Relaxed structures: HfO2

Films of HfO2 with (100) faces were cut to different thicknesses. Each has the bulk's composition, and bare surfaces. The in-plane lattice was held at the bulk's, and all atoms relaxed.

The (100) surface of HfO2 (I41/amd), 4.0 Å film, relaxed in PBEsol (VASP):
12
Lattice="3.9727 0 0 0 10.4625 0 0 0 14.9863" pbc="T T F"
O 1.986 3.316 6.354
O 0 9.762 6.354
O 0 5.703 6.585
O 1.986 7.375 6.585
Hf 1.986 5.228 6.85
Hf 0 7.85 6.85
Hf 1.986 2.619 8.136
Hf 0 10.459 8.136
O 1.986 0.471 8.401
O 0 2.144 8.401
O 1.986 4.531 8.632
O 0 8.547 8.632

The (100) surface of HfO2 (I41/amd), 6.0 Å film, relaxed in PBEsol (VASP):
18
Lattice="3.9727 0 0 0 10.4625 0 0 0 16.9727" pbc="T T F"
O 0 5.661 6.159
O 1.986 7.417 6.159
O 1.986 3.317 6.639
Hf 1.986 5.233 6.56
Hf 0 7.845 6.56
O 0 9.761 6.639
Hf 0 0.036 8.486
O 1.986 0.523 8.486
O 0 2.093 8.486
Hf 1.986 2.579 8.486
O 1.986 5.302 8.486
O 0 7.776 8.486
O 1.986 3.317 10.334
O 0 9.761 10.334
Hf 1.986 5.233 10.413
Hf 0 7.845 10.413
O 0 5.661 10.814
O 1.986 7.417 10.814

The (100) surface of HfO2 (I41/amd), 7.9 Å film, relaxed in PBEsol (VASP):
24
Lattice="3.9727 0 0 0 10.4625 0 0 0 18.959" pbc="T T F"
O 0 5.691 6.382
O 1.986 7.387 6.382
O 1.986 3.302 6.462
O 0 9.776 6.462
Hf 1.986 5.215 6.691
Hf 0 7.863 6.691
Hf 0 0.005 8.313
Hf 1.986 2.611 8.313
O 1.986 0.505 8.356
O 0 2.111 8.356
O 1.986 4.81 8.582
O 0 8.268 8.582
O 1.986 3.037 10.377
O 0 10.041 10.377
Hf 1.986 5.236 10.646
O 0 5.736 10.603
O 1.986 7.342 10.603
Hf 0 7.842 10.646
Hf 1.986 2.632 12.268
Hf 0 10.446 12.268
O 1.986 4.545 12.497
O 0 8.533 12.497
O 1.986 0.459 12.577
O 0 2.156 12.577
